Ir4Sn3Pb (Imm2)

This crystal was built from IrSn (P63/mmc) by replacing 25% of the Sn by Pb in an ordered pattern.

Method
r2SCAN: meta-GGA DFT (VASP), gave the structure
PBEsol: plane-wave DFT (Quantum ESPRESSO), relaxed for itself
MACE-MPA-0: machine-learned potential, relaxed for itself
BEEF-vdW: plane-wave DFT (VASP), relaxed for itself

Computing times, on virtual CPUs of a shared AMD EPYC server
Method | k-points | One run
r2SCAN (VASP) | 10×10×10 | not given
PBEsol (Quantum ESPRESSO) | 10×10×10 | 6.5 min on 16 CPUs
BEEF-vdW (VASP) | 10×10×10 | not given
MACE-MPA-0 | n/a | under 1 s on 1 CPU
One run is the wall time to compute the 8-atom cell from scratch, at fixed geometry with those k-points, plus any analysis of its bands, orbitals and charges, which differs between methods.

BEEF-vdW is a GGA with nonlocal correlation for dispersion forces, fitted with surface chemistry in mind. The density of states is a broadened average over interpolated bands, and can be 20% or more from the value at the Fermi level itself.

Structure
The crystal is orthorhombic (Imm2). Its primitive cell in POSCAR format:
Ir4Sn3Pb
1.0
4.0323 0 0
-2.0162 3.482 5.6629
2.0162 -3.482 5.6629
Pb Sn Ir
1 3 4
Direct
0.3336 0.4586 0.7914
0.3342 0.9592 0.2908
0.6661 0.537 0.2048
0.6661 0.0452 0.713
0.9913 0.9901 0.0074
0.0087 0.5055 0.4881
0.9913 0.2426 0.2599
0.0087 0.7619 0.7445

Properties
Method | Formation energy (eV/atom) | Volume per atom (Å³) | Bulk modulus (GPa) | Density of states within 0.4 eV of E_F (states/eV per atom)
r2SCAN | −0.154 | 19.88 | n/a | 0.42
PBEsol | −0.094 | 19.49 | n/a | 0.45
MACE-MPA-0 | −0.100 | 20.37 | 157 | n/a
BEEF-vdW | −0.074 | 20.68 | n/a | 0.48

It has no band gap in r2SCAN, and the states at the Fermi level are mainly Ir d.

Stability
At 0 K, MACE-MPA-0 finds no imaginary vibration in a supercell of 16 atoms.